Crystal record: Mn2FeCo (Imm2)

The starting structure is that of Fe (Im-3m), with 1/2 of the Fe replaced by Mn and 1/4 of the Fe replaced by Co in one ordered arrangement.

How was it computed?
We optimised the atoms and lattice with plane-wave PBEsol in VASP, keeping the symmetry. We then ran the hybrid HSE06 (our DFT code) on the result.

Computing times, on virtual CPUs of a shared AMD EPYC server
Method | k-points | One run
PBEsol (VASP) | 13×13×13 | not given
r2SCAN (our DFT code) | 13×13×13 | 2.2 min on 1 CPU
HSE06 (our DFT code) | 11×11×11 | 57 s on 12 CPUs
HSE03 (our DFT code) | 11×11×11 | 91 s on 12 CPUs
RPA@PBEsol (VASP) | n/a | not given
PBEsol+DMFT (w2dynamics) | 16×16×16 | not given
One run is the wall time to compute the 4-atom cell from scratch, at fixed geometry with those k-points, plus any analysis of its bands, orbitals and charges, which differs between methods. The RPA's time for a cell covers about twenty starts of its program, on the primitive cell and several k-meshes, which count as one run. DMFT's k-points and times are for primitive cells, which can have fewer atoms, and one run covers its bands and all the iterations of its loop.

The formation energy's elemental references include antiferromagnetic fcc Mn. The anisotropy is the energy with the spins across an axis, as a mean over such directions, less that with them along it. Here that axis is the orthorhombic axis of 7.89 Å. It is the spin-orbit part alone, with no dipolar or shape energy, for a perfectly ordered crystal at 0 K, from the magnetic force theorem on a finer k-mesh than the one listed (in the first method, 24×24×24). In tests on 17 metals, PBEsol gave the measured sign for 16, but came within a factor of two for only 10. HSE06 tends to make a metal's bands too wide and its moments too large, so a GGA is often nearer to measurement. Bulk Mn2FeCo was computed with parallel spins. At its relaxed geometry under PBEsol, the lower of two antiparallel starts ends about 45 meV per magnetic atom higher, and no other order was tried.

What does the calculation predict?
Method | Formation energy (eV/atom) | Spin moment per atom (μB) | Volume per atom (Å³) | Magnetocrystalline anisotropy (positive for an easy axis), in meV/atom
PBEsol | 0.090 | 1.64 | 10.74 | 0.036
HSE06 | n/a | 2.89 | n/a | n/a

It has no band gap in PBEsol, and the states at the Fermi level are mainly Mn d. It has none in HSE06 or HSE03 either. The force field MEAM disagrees on the volume per atom, giving 11.72 Å³. The machine-learned potential SevenNet-0 has no result, as it relaxes the parent to another structure. Dynamical mean-field theory (PBEsol+DMFT in w2dynamics; U = 7.3 eV and J = 0.88 eV on Co d; U = 6.6 eV and J = 0.82 eV on Fe d; U = 6 eV and J = 0.76 eV on Mn d) describes the paramagnet at 600 K. Such results depend on U and J. The paramagnet is a bad metal, in which d electrons of Mn and Fe scatter too strongly to form quasiparticles, so it has no mass enhancement. It has unscreened d moments of up to 2.1 μB.

What is known of its stability?
At 0 K, PBEsol in our DFT code finds no imaginary vibration at the zone centre. In PBEsol it is unstable against its elements. The RPA's numerical error is about 5 meV per atom in a crystal with a clear gap and 15 in one without (40 in a magnetic metal), or at times three times that, so it doesn't resolve smaller differences. Its formation energies count from magnetic elements whose own energies can be 0.1 to 0.2 eV per atom off. In RPA@PBEsol (VASP), at the PBEsol geometry and so with some strain energy, this crystal's formation energy from the elements is 0.099 eV/atom.

Where are the atoms?
The crystal is orthorhombic (Imm2). Its primitive cell in extended XYZ format, in Å:
4
Lattice="-2.7573 0 0 0 3.9487 0 1.3786 -1.9744 -3.9444" pbc="T T T"
Mn -1.379 1.974 -0.023
Mn 0 1.974 -1.957
Fe -1.379 1.974 -3.934
Co -1.379 0 -1.976